Relaxed structures: WMoC

In WMoC, every Mo atom was replaced by Ti, V or Nb. Each began in the structure of WMoC, and the atoms and the lattice relaxed within its symmetry.

WMoC (P-3m1), relaxed in optB86b-vdW (VASP):
{"group": "P-3m1", "cell": {"a": 3.051, "c": 9.318}, "sites": [["C", "2c", 0, 0, 0.2505], ["Mo", "2d", "1/3", "2/3", 0.1257], ["W", "2d", "1/3", "2/3", 0.6211]]}

WMoC (P-3m1), relaxed in MS1 (VASP):
{"group": "P-3m1", "cell": {"a": 3.045, "c": 9.285}, "sites": [["C", "2c", 0, 0, 0.2512], ["Mo", "2d", "1/3", "2/3", 0.1268], ["W", "2d", "1/3", "2/3", 0.621]]}

WMoC (P-3m1), relaxed in HSE06 (our DFT code):
{"group": "P-3m1", "cell": {"a": 3.04, "c": 9.239}, "sites": [["C", "2c", 0, 0, 0.2505], ["Mo", "2d", "1/3", "2/3", 0.1274], ["W", "2d", "1/3", "2/3", 0.622]]}

WTiC (P-3m1), relaxed in PBEsol (our DFT code):
{"group": "P-3m1", "cell": {"a": 3.004, "c": 9.502}, "sites": [["C", "2c", 0, 0, 0.2522], ["Ti", "2d", "1/3", "2/3", 0.1285], ["W", "2d", "1/3", "2/3", 0.6208]]}

WTiC (P-3m1), relaxed in r2SCAN+SOC (our DFT code):
{"group": "P-3m1", "cell": {"a": 3.02, "c": 9.555}, "sites": [["C", "2c", 0, 0, 0.2531], ["Ti", "2d", "1/3", "2/3", 0.1285], ["W", "2d", "1/3", "2/3", 0.6202]]}

WTiC (P-3m1), relaxed in HSE06 (our DFT code):
{"group": "P-3m1", "cell": {"a": 3.012, "c": 9.494}, "sites": [["C", "2c", 0, 0, 0.2532], ["Ti", "2d", "1/3", "2/3", 0.1288], ["W", "2d", "1/3", "2/3", 0.6198]]}

WVC (P-3m1), relaxed in PBEsol (our DFT code):
{"group": "P-3m1", "cell": {"a": 2.963, "c": 9.078}, "sites": [["C", "2c", 0, 0, 0.2372], ["V", "2d", "1/3", "2/3", 0.1217], ["W", "2d", "1/3", "2/3", 0.6268]]}

WVC (P-3m1), relaxed in r2SCAN+SOC (our DFT code):
{"group": "P-3m1", "cell": {"a": 2.974, "c": 9.13}, "sites": [["C", "2c", 0, 0, 0.2375], ["V", "2d", "1/3", "2/3", 0.1219], ["W", "2d", "1/3", "2/3", 0.6262]]}

WVC (P-3m1), relaxed in HSE06 (our DFT code):
{"group": "P-3m1", "cell": {"a": 2.96, "c": 9.063}, "sites": [["C", "2c", 0, 0, 0.2357], ["V", "2d", "1/3", "2/3", 0.1213], ["W", "2d", "1/3", "2/3", 0.6271]]}

WNbC (P-3m1), relaxed in PBEsol (our DFT code):
{"group": "P-3m1", "cell": {"a": 3.078, "c": 9.525}, "sites": [["C", "2c", 0, 0, 0.2593], ["Nb", "2d", "1/3", "2/3", 0.1304], ["W", "2d", "1/3", "2/3", 0.619]]}

WNbC (P-3m1), relaxed in optB86b-vdW (VASP):
{"group": "P-3m1", "cell": {"a": 3.093, "c": 9.566}, "sites": [["C", "2c", 0, 0, 0.2589], ["Nb", "2d", "1/3", "2/3", 0.1296], ["W", "2d", "1/3", "2/3", 0.6185]]}

WNbC (P-3m1), relaxed in r2SCAN+SOC (our DFT code):
{"group": "P-3m1", "cell": {"a": 3.095, "c": 9.573}, "sites": [["C", "2c", 0, 0, 0.2602], ["Nb", "2d", "1/3", "2/3", 0.1305], ["W", "2d", "1/3", "2/3", 0.6186]]}

WNbC (P-3m1), relaxed in MS1 (VASP):
{"group": "P-3m1", "cell": {"a": 3.089, "c": 9.541}, "sites": [["C", "2c", 0, 0, 0.2594], ["Nb", "2d", "1/3", "2/3", 0.1309], ["W", "2d", "1/3", "2/3", 0.6184]]}

WNbC (P-3m1), relaxed in HSE06 (our DFT code):
{"group": "P-3m1", "cell": {"a": 3.084, "c": 9.527}, "sites": [["C", "2c", 0, 0, 0.2597], ["Nb", "2d", "1/3", "2/3", 0.131], ["W", "2d", "1/3", "2/3", 0.6198]]}

WTiC (P-3m1), held on the lattice of WMoC, relaxed in r2SCAN (our DFT code):
{"group": "P-3m1", "cell": {"a": 3.053, "c": 9.299}, "sites": [["C", "2c", 0, 0, 0.2531], ["Ti", "2d", "1/3", "2/3", 0.1272], ["W", "2d", "1/3", "2/3", 0.6202]]}

WTiC (P-3m1), held on the lattice of WMoC, relaxed in PBEsol (our DFT code):
{"group": "P-3m1", "cell": {"a": 3.035, "c": 9.266}, "sites": [["C", "2c", 0, 0, 0.2517], ["Ti", "2d", "1/3", "2/3", 0.127], ["W", "2d", "1/3", "2/3", 0.6211]]}

WTiC (P-3m1), held on the lattice of WMoC, relaxed in r2SCAN+SOC (our DFT code):
{"group": "P-3m1", "cell": {"a": 3.052, "c": 9.299}, "sites": [["C", "2c", 0, 0, 0.2529], ["Ti", "2d", "1/3", "2/3", 0.1272], ["W", "2d", "1/3", "2/3", 0.6203]]}

WTiC (P-3m1), held on the lattice of WMoC, relaxed in HSE06 (our DFT code):
{"group": "P-3m1", "cell": {"a": 3.04, "c": 9.239}, "sites": [["C", "2c", 0, 0, 0.2523], ["Ti", "2d", "1/3", "2/3", 0.1273], ["W", "2d", "1/3", "2/3", 0.6204]]}
